Relaxed structures: BaSi2

In BaSi2, a fraction x of the Ba atoms was replaced by Sr. Every composition used one cell of 12 atoms with 4 of these sites, and the atoms and the lattice relaxed.

BaSi2 (P-3m1), relaxed in PBEsol (VASP):
{"group": "P-3m1", "cell": {"a": 4.032, "c": 5.233}, "sites": [["Ba", "1a", 0, 0, 0], ["Si", "2d", "1/3", "2/3", 0.5641]]}

BaSi2 (P-3m1), relaxed in mBEEF (VASP):
{"group": "P-3m1", "cell": {"a": 4.025, "c": 5.428}, "sites": [["Ba", "1a", 0, 0, 0], ["Si", "2d", "1/3", "2/3", 0.5668]]}

BaSi2 (P-3m1), relaxed in LDA (SIESTA):
{"group": "P-3m1", "cell": {"a": 4.026, "c": 5.188}, "sites": [["Ba", "1a", 0, 0, 0], ["Si", "2d", "1/3", "2/3", 0.5649]]}

Ba3SrSi8 (P-3m1), relaxed in PBEsol (VASP):
{"group": "P-3m1", "cell": {"a": 8.034, "c": 5.185}, "sites": [["Ba", "3e", 0, 0.5, 0], ["Si", "2d", "1/3", "2/3", 0.5514], ["Si", "6i", 0.1649, 0.3298, 0.4273], ["Sr", "1a", 0, 0, 0]]}

Ba3SrSi8 (P-3m1), relaxed in LDA (SIESTA):
{"group": "P-3m1", "cell": {"a": 8.017, "c": 5.138}, "sites": [["Ba", "3e", 0, 0.5, 0], ["Si", "2d", "1/3", "2/3", 0.5519], ["Si", "6i", 0.1647, 0.3293, 0.4257], ["Sr", "1a", 0, 0, 0]]}

BaSrSi4 (P2/m), relaxed in r2SCAN (VASP):
{"group": "P2/m", "cell": {"a": 5.273, "b": 4.022, "c": 6.949, "beta": 90.3}, "sites": [["Ba", "1f", 0, 0.5, 0.5], ["Si", "2m", 0.4404, 0, 0.6706], ["Si", "2n", 0.4174, 0.5, 0.1621], ["Sr", "1a", 0, 0, 0]]}

BaSrSi4 (P2/m), relaxed in mBEEF (VASP):
{"group": "P2/m", "cell": {"a": 5.326, "b": 3.995, "c": 6.902, "beta": 90.25}, "sites": [["Ba", "1f", 0, 0.5, 0.5], ["Si", "2m", 0.4399, 0, 0.6703], ["Si", "2n", 0.4175, 0.5, 0.1625], ["Sr", "1a", 0, 0, 0]]}

BaSrSi4 (P2/m), relaxed in LDA (SIESTA):
{"group": "P2/m", "cell": {"a": 5.086, "b": 3.993, "c": 6.9, "beta": 90.3}, "sites": [["Ba", "1f", 0, 0.5, 0.5], ["Si", "2m", 0.4398, 0, 0.6707], ["Si", "2n", 0.416, 0.5, 0.1621], ["Sr", "1a", 0, 0, 0]]}

BaSr3Si8 (P-3m1), relaxed in PBEsol (VASP):
{"group": "P-3m1", "cell": {"a": 7.963, "c": 5.081}, "sites": [["Ba", "1a", 0, 0, 0], ["Si", "2d", "1/3", "2/3", 0.4089], ["Si", "6i", 0.1687, 0.3374, 0.5673], ["Sr", "3e", 0, 0.5, 0]]}

BaSr3Si8 (P-3m1), relaxed in LDA (SIESTA):
{"group": "P-3m1", "cell": {"a": 7.934, "c": 5.027}, "sites": [["Ba", "1a", 0, 0, 0], ["Si", "2d", "1/3", "2/3", 0.5937], ["Si", "6i", 0.1689, 0.3378, 0.4311], ["Sr", "3e", 0, 0.5, 0]]}

SrSi2 (P-3m1), relaxed in r2SCAN (VASP):
{"group": "P-3m1", "cell": {"a": 3.977, "c": 5.139}, "sites": [["Si", "2d", "1/3", "2/3", 0.5759], ["Sr", "1a", 0, 0, 0]]}

SrSi2 (P-3m1), relaxed in mBEEF (VASP):
{"group": "P-3m1", "cell": {"a": 3.953, "c": 5.208}, "sites": [["Si", "2d", "1/3", "2/3", 0.4248], ["Sr", "1a", 0, 0, 0]]}

SrSi2 (P-3m1), relaxed in LDA (SIESTA):
{"group": "P-3m1", "cell": {"a": 3.946, "c": 4.962}, "sites": [["Si", "2d", "1/3", "2/3", 0.422], ["Sr", "1a", 0, 0, 0]]}
